Relaxed structures: Cu2ZrPd

In Cu2ZrPd, every Zr atom was replaced by Sc or Ti. Each began in the structure of Cu2ZrPd, and the atoms and the lattice relaxed within its symmetry.

Cu2TiPd (P4/mmm), held on the lattice of Cu2ZrPd, relaxed in PBEsol (GPAW):
{"group": "P4/mmm", "cell": {"a": 4.22, "c": 3.316}, "sites": [["Cu", "2f", 0, 0.5, 0], ["Pd", "1b", 0, 0, 0.5], ["Ti", "1d", 0.5, 0.5, 0.5]]}
